Computed properties of Bi3Ni3S8 (R-3m)

Bi3Ni3S8 was built from Ru3Fe3S8 (R-3m; itself made from Fe3O4 by substitution) by replacing Ru by Bi, then replacing Fe by Ni.

How was it computed?
Structure relaxed by PBE in the program VASP. Relaxed separately: the machine-learned potential PET-OMat-S.

Computing times, on virtual CPUs of a shared server
Method | k-points | One run
PBE (VASP) | 6×6×6 | 1.8 min on 8 CPUs
PET-OMat-S | n/a | under 1 s on 1 CPU
One run is the wall time to compute the 14-atom cell from scratch, at fixed geometry with those k-points, plus any analysis of its bands, orbitals and charges, which differs between methods.

The density of states is a broadened average over interpolated bands, and can be 20% or more from the value at the Fermi level itself. The properties listed below are for a state with no moment on Ni. The formation energy's elemental references include the S8 molecule.

Where are the atoms?
The crystal is trigonal (R-3m). Its primitive cell in extended XYZ format, in Å:
14
Lattice="3.6794 2.1243 6.3398 -3.6794 2.1243 6.3398 0 -4.2486 6.3398" pbc="T T T"
S 0 2.085 10.84
S 1.806 1.042 8.179
S 0 0 4.566
S -1.806 -1.042 10.84
S -1.806 1.042 8.179
S 0 0 14.454
S 0 -2.085 8.179
S 1.806 -1.042 10.84
Ni 0 0 16.658
Ni 0 0 9.51
Ni 0 0 2.361
Bi -1.84 -1.062 6.34
Bi 1.84 -1.062 6.34
Bi 0 2.124 6.34

What does the calculation predict?
Formation energy (eV/atom): PBE gives −0.156, PET-OMat-S gives −0.158
Volume per atom (Å³): PBE gives 21.24, PET-OMat-S gives 21.15
Bulk modulus (GPa): PET-OMat-S gives 65
Density of states within 0.4 eV of E_F (states/eV per atom): PBE gives 0.74

It has no band gap in PBE, and the states at the Fermi level are mainly Ni d and S p.

What is known of its stability?
At 0 K, PET-OMat-S finds no imaginary vibration at the zone centre.